Crystal record: ZrTi3Ge2 (I4mm)

The starting structure is a calculated one, made by putting other elements into a structure from the Materials Project or the Crystallography Open Database and relaxing it with the learned potential PET-OMat.

We optimised the atoms and lattice with plane-wave r2SCAN in our DFT code, keeping the symmetry. For comparison we relaxed it with the hybrid HSE06 (our DFT code), PBEsol (our DFT code) and the machine-learned potential PET-OMAD-S.

Computing times, on virtual CPUs of a shared AMD EPYC server
Method | k-points | One run
r2SCAN (our DFT code) | 10×10×10 | 80 s on 1 CPU
r2SCAN (VASP) | 10×10×10 | not given
PBEsol (our DFT code) | 10×10×10 | 50 s on 1 CPU
r2SCAN+D3(BJ)-ATM (our DFT code) | 10×10×10 | 49 s on 1 CPU
HSE06 (our DFT code) | 8×8×8 | 1.8 min on 6 CPUs
PET-OMAD-S | n/a | under 1 s on 1 CPU
One run is the wall time to compute the 6-atom cell from scratch, at fixed geometry with those k-points, plus any analysis of its bands, orbitals and charges, which differs between methods.

HSE06 tends to make a metal's bands too wide and its moments too large, so a GGA is often nearer to measurement. The density of states is a broadened average over interpolated bands, and can be 20% or more from the value at the Fermi level itself.

Property | r2SCAN | HSE06 | PBEsol | PET-OMAD-S
Formation energy (eV/atom) | −0.705 | −0.692 | −0.716 | −0.728
Volume per atom (Å³) | 17.20 | 17.05 | 16.71 | 16.75
Bulk modulus (GPa) | n/a | n/a | 135 | 121
Density of states at E_F (states/eV per atom) | 0.96 | 0.75 | 0.93 | n/a
Shear modulus (GPa) | n/a | n/a | 62 | 55
Highest phonon at Γ (cm⁻¹) | 322 | 342 | 318 | 314

It has no band gap in r2SCAN, and the states at the Fermi level are mainly Ti d. It has none in HSE06 either.

At 0 K, r2SCAN finds no imaginary vibration at the zone centre.

The crystal is tetragonal (I4mm). Its primitive cell in JSON:
{"lattice_angstrom": [[0.0, -3.7507, 0.0], [-3.7507, 0.0, 0.0], [1.8753, -1.8753, -7.3348]], "species": ["Ti", "Ti", "Ti", "Ge", "Ge", "Zr"], "fractional": [[0.3583, 0.6417, 0.2835], [0.6836, 0.8164, 0.6327], [0.1836, 0.3164, 0.6327], [0.5482, 0.4518, 0.9035], [0.816, 0.184, 0.368], [0.0018, 0.9982, 0.9963]]}